Crystal record: BaSnBi2 (Cmcm)

The starting structure is a calculated one from the Alexandria database (agm003628188).

VASP relaxed the cell in r2SCAN, with PBE PAW potentials (Sn_d, Ba_sv_GW, Bi_d), a 520 eV cutoff, Gaussian smearing of 0.1 eV. That geometry also served for the hybrid HSE06 (VASP). A copy was also relaxed with PBEsol (VASP) and the machine-learned potential MACE-MPA-0.

Computing times, on virtual CPUs of a shared Intel Xeon server
Method | k-points | One run
r2SCAN (VASP) | 9×9×5 | not given
r2SCAN (GPAW) | 9×9×5 | 10 min on 8 CPUs
PBEsol (VASP) | 9×9×5 | not given
TM (VASP) | 9×9×5 | not given
HSE06 (VASP) | 8×8×4 | not given
MACE-MPA-0 | n/a | under 1 s on 1 CPU
One run is the wall time to compute the 8-atom cell from scratch, at fixed geometry with those k-points, plus any analysis of its bands, orbitals and charges, which differs between methods. HSE06 (VASP) takes its exact exchange from every second k-point along each axis.

HSE06 tends to make a metal's bands too wide and its moments too large, so a GGA is often nearer to measurement. The density of states is a broadened average over interpolated bands, and can be 20% or more from the value at the Fermi level itself.

Method | Formation energy (eV/atom) | Volume per atom (Å³) | Bulk modulus (GPa) | Density of states at E_F (states/eV per atom)
r2SCAN | −0.473 | 35.30 | n/a | 0.43
HSE06 | n/a | n/a | n/a | 0.34
PBEsol | −0.483 | 33.56 | n/a | 0.46
MACE-MPA-0 | −0.434 | 36.00 | 32 | n/a

It has no band gap in r2SCAN. It has none in HSE06 either.

At 0 K, MACE-MPA-0 finds a vibration that is very soft or unstable.

The crystal is orthorhombic (Cmcm). Its primitive cell in POSCAR format:
BaSnBi2
1.0
-6.276 0 2.447
-6.276 0 -2.447
0 -9.1936 0
Sn Ba Bi
2 2 4
Direct
0.2174 0.2174 0.75
0.7826 0.7826 0.25
0.0646 0.0646 0.25
0.9354 0.9354 0.75
0.3785 0.3785 0.451
0.6215 0.6215 0.549
0.3785 0.3785 0.049
0.6215 0.6215 0.951